Relaxed structures: InGaZnO4

A uniaxial stress strained InGaZnO4 along [1-100]. Positive strain is tensile. Indices refer to the conventional cell of the ordered crystal (R3m). The atoms and the rest of the lattice relaxed, so that the only stress is the imposed one.

InGaZnO4 (R3m), -1.5% uniaxial strain along [1-100], relaxed in PBE (VASP):
{"group": "Cm", "cell": {"a": 5.733, "b": 3.382, "c": 8.952, "beta": 102.14}, "sites": [["Ga", "2a", 0.2123, 0, 0.6389], ["In", "2a", 0.4969, 0.5, 0.9905], ["O", "2a", 0.14, 0, 0.4101], ["O", "2a", 0.2034, 0.5, 0.1143], ["O", "2a", 0.2905, 0, 0.866], ["O", "2a", 0.3758, 0.5, 0.6374], ["Zn", "2a", 0.281, 0.5, 0.3428]]}

InGaZnO4 (R3m), -0.75% uniaxial strain along [1-100], relaxed in PBE (VASP):
{"group": "Cm", "cell": {"a": 5.777, "b": 3.371, "c": 8.942, "beta": 102.34}, "sites": [["Ga", "2a", 0.2127, 0, 0.6389], ["In", "2a", 0.4969, 0.5, 0.9906], ["O", "2a", 0.1382, 0, 0.4098], ["O", "2a", 0.204, 0.5, 0.1141], ["O", "2a", 0.2896, 0, 0.8662], ["O", "2a", 0.3775, 0.5, 0.6372], ["Zn", "2a", 0.2811, 0.5, 0.3431]]}

InGaZnO4 (R3m), +0.75% uniaxial strain along [1-100], relaxed in PBE (VASP):
{"group": "Cm", "cell": {"a": 5.864, "b": 3.351, "c": 8.918, "beta": 102.75}, "sites": [["Ga", "2a", 0.2133, 0, 0.6389], ["In", "2a", 0.4968, 0.5, 0.9907], ["O", "2a", 0.1349, 0, 0.4093], ["O", "2a", 0.2051, 0.5, 0.1138], ["O", "2a", 0.288, 0, 0.8665], ["O", "2a", 0.3805, 0.5, 0.6369], ["Zn", "2a", 0.2813, 0.5, 0.3439]]}

InGaZnO4 (R3m), +1.5% uniaxial strain along [1-100], relaxed in PBE (VASP):
{"group": "Cm", "cell": {"a": 5.908, "b": 3.342, "c": 8.905, "beta": 102.96}, "sites": [["Ga", "2a", 0.2863, 0.5, 0.3611], ["In", "2a", 0.0032, 0, 0.0093], ["O", "2a", 0.1181, 0, 0.3633], ["O", "2a", 0.2126, 0.5, 0.1333], ["O", "2a", 0.2945, 0, 0.8864], ["O", "2a", 0.3666, 0.5, 0.5909], ["Zn", "2a", 0.2186, 0, 0.6557]]}

InGaZnO4 (R3m), +1.5% uniaxial strain along [1-100], other dimensions held, relaxed in PBE (VASP):
{"group": "Cm", "cell": {"a": 5.908, "b": 3.361, "c": 8.937, "beta": 102.73}, "sites": [["Ga", "2a", 0.2865, 0.5, 0.361], ["In", "2a", 0.0035, 0, 0.0094], ["O", "2a", 0.1189, 0, 0.3633], ["O", "2a", 0.2122, 0.5, 0.1333], ["O", "2a", 0.2953, 0, 0.8865], ["O", "2a", 0.3654, 0.5, 0.5906], ["Zn", "2a", 0.2182, 0, 0.6558]]}
